Hexagonal ScB7P8 from first principles

This crystal was built from AlB7N8 (P-6m2; itself made from BN by substitution) by replacing N by P, then replacing Al by Sc.

Method
GPAW relaxed the cell in PBE+D3(BJ), with GPAW's PBE PAW data sets, plane waves to 550 eV, Gaussian smearing of 0.1 eV, D3(BJ) dispersion.

Computing times, on virtual CPUs of a shared server
Method | k-points | One run
PBE+D3(BJ) (GPAW) | 5×5×5 | 3 min on 2 CPUs
One run is the wall time to compute the 16-atom cell from scratch, at fixed geometry with those k-points, plus any analysis of its bands, orbitals and charges, which differs between methods.

A machine-learned potential finds that this structure, once disturbed, distorts and gains at least 351 meV per atom. The formation energy's elemental references include orthorhombic P.

Structure
Hexagonal, P-6m2 (No. 187), with a = 6.703 Å, c = 6.503 Å
B 3k (0.1672, 0.3345, 1/2), 3j (0.1655, 0.3310, 0), 1f (2/3, 1/3, 1/2)
P 1a (0, 0, 0), 3k (0.3339, 0.1670, 1/2), 3j (0.0507, 0.5254, 0), 1d (1/3, 2/3, 1/2)
Sc 1e (2/3, 1/3, 0)

Sc has 3 P at 2.23 Å; B has 3 P at 1.81 to 1.94 Å.

Stability
In PBE+D3(BJ) it is unstable against its elements.

Properties
Band gap (eV): PBE+D3(BJ) gives 0.15
Formation energy (eV/atom): PBE+D3(BJ) gives 0.270
Volume per atom (Å³): PBE+D3(BJ) gives 15.81

The PBE+D3(BJ) gap is so narrow that the bands may be crossed or inverted.